MgAl2Se2S2 (P2)

MgAl2Se2S2 was derived from MgAl2Se4 (P-42m) by replacing 50% of the Se by S in an ordered pattern.

Structure relaxed by r2SCAN in our DFT code. Also run on that structure: the hybrid HSE06 (VASP). Relaxed separately: PBEsol (our DFT code).

Computing times, on virtual CPUs of a shared AMD EPYC server
Method | k-points | One run
r2SCAN (our DFT code) | 5×5×5 | 62 s on 1 CPU
PBEsol (our DFT code) | 5×5×5 | 41 s on 1 CPU
r2SCAN+D3(BJ)-ATM (our DFT code) | 5×5×5 | 33 s on 1 CPU
TASK (VASP) | 5×5×5 | not given
HSE06 (VASP) | 3×3×3 | not given
DD-RSH-CAM (VASP) | 3×3×3 | not given
HSE06+BSE (VASP) | 8×8×7 | not given
One run is the wall time to compute the 7-atom cell from scratch, at fixed geometry with those k-points, plus any analysis of its bands, orbitals and charges, which differs between methods. One run of DD-RSH-CAM (VASP) leaves out the run for its permittivity. The time of a method with +BSE in its name includes its semilocal bands and screening, but not the run whose gap it borrows.

The formation energy's elemental references include the S8 molecule.

data_MgAl2Se2S2
_symmetry_space_group_name_H-M 'P2'
_symmetry_Int_Tables_number 3
_cell_length_a 5.336
_cell_length_b 5.293
_cell_length_c 5.838
_cell_angle_alpha 90
_cell_angle_beta 91.52
_cell_angle_gamma 90
loop_
_atom_site_label
_atom_site_fract_x
_atom_site_fract_y
_atom_site_fract_z
Mg1 0 0.9874 0
Al1 0 0.5062 0.5
Al2 0.5 0.9928 0.5
S1 0.2533 0.7393 0.2742
Se1 0.7255 0.2675 0.2491

Mg has 2 S at 2.45 and 2 Se at 2.56 Å; Al has 2 S at 2.28 and 2 Se at 2.40 to 2.41 Å.

Property | r2SCAN | HSE06 | PBEsol
Band gap (eV) | 3.06 | 3.50 | 2.40
Formation energy (eV/atom) | −1.271 | n/a | −1.056
Volume per atom (Å³) | 23.54 | n/a | 23.13
Mean static permittivity | 7.2 | n/a | 8.0
Bulk modulus (GPa) | n/a | n/a | 45
Harmonic-mean electron mass (m_e) | 0.290 | n/a | 0.273

In r2SCAN the gap is indirect; the valence edge is mainly Se p and S p. TASK in the program VASP disagrees on the harmonic-mean electron mass, giving 0.431 m_e. LDA in the program VASP disagrees on the harmonic-mean electron mass, giving 0.401 m_e. Excitons were added by the Bethe-Salpeter equation (HSE06+BSE, in VASP), on r2SCAN bands moved rigidly to the gap of HSE06. The equation's k-mesh and limited bands can put its refractive index 5% off, or 10% near the absorption edge. HSE06's gap is often 1 to 3 eV too narrow in a wide-gap crystal, and about 1 eV in a thin film, which puts the excitons too low by as much, and an index up to 15% too high. In HSE06+BSE, the mean refractive index at 589 nm is 2.38.

At 0 K, r2SCAN finds no imaginary vibration at the zone centre. Its r2SCAN energy of mixing from MgAl2Se4 and MgAl2S4 in the P-42m structure is +3 meV/atom.